Magnetic moments of Cs2LiVP2 (Ibam)

The starting structure is that of K2LiAlP2 (Ibam), with Al replaced by V, and K replaced by Cs.

VASP relaxed the atoms and the lattice in PBE, with PBE PAW potentials (Li_sv, P, V_pv, Cs_sv), a 520 eV cutoff, Gaussian smearing of 0.1 eV and 5×5×5 k-points along the computed cell's own vectors. The spins are collinear and spin–orbit coupling is left out, so no moment has an orbital part. An atom's moment is the part within a sphere round it, so the atoms' moments needn't add up to the cell's. In a test, such moments on V to Ni lay typically 0.2 to 0.4 μB from measured ordered moments. In a test, a search of spin orders like the one below ended with antiparallel spins for three in four known antiferromagnets, and with parallel ones for seven in eight ferromagnets.

Computing times, on virtual CPUs of a shared Intel Xeon server
Method | k-points | Work | Runs | Total CPU time
PBE (VASP) | 5×5×5 | 1 cell of 12 atoms, relaxed | 10 | 11 h
A total includes any relaxation, mostly from another method's geometry, and further runs for band edges, spin states, other properties or references, whose cells and meshes can differ.

The atoms moved far, or the cell changed much in shape, as it relaxed. So its bonds may not be those of the starting structure. The PBE formation energy is against the pure elements, each relaxed by the same method, and has no fitted corrections. In a test on known compounds, such values lay typically 0.05 eV per atom from measured enthalpies, and over 0.18 in one case of ten. It doesn't show whether the crystal is stable against other compounds.

The crystal is orthorhombic, Ibam (No. 72), with a = 6.119 Å, b = 24.165 Å, c = 5.966 Å. These and the sites are of the conventional cell, and the computed one has 12 atoms.

Element | Site | Position | Spin moment in PBE (μB)
Li | 4b | 0, 1/2, 1/4 | 0.00
P | 8j | 0.2160, 0.0511, 0 | −0.06
V | 4a | 0, 0, 1/4 | 1.08
Cs | 8j | 0.2371, 0.3643, 0 | 0.00

Property | Method and value
Net spin moment of the 12-atom cell | PBE gives 2.00 μB
Formation energy | PBE gives −0.551 eV/atom
Volume | PBE gives 36.76 Å³ per atom

In PBE the state given has parallel spins, and no gap or one of under 0.1 eV. Its spins started with sizes of 2.5 μB on V. The crystal was first relaxed from a start with parallel spins, and two other patterns of signs were then tried at that geometry. The first state is the one given. The nearest other had antiparallel spins that cancel, and lay within 1 meV per atom of V of it, above or below. So small a difference leaves the true order open. The relaxation kept the symmetry of the atoms and their starting spins. Any distortions of under 0.02 Å were then averaged out.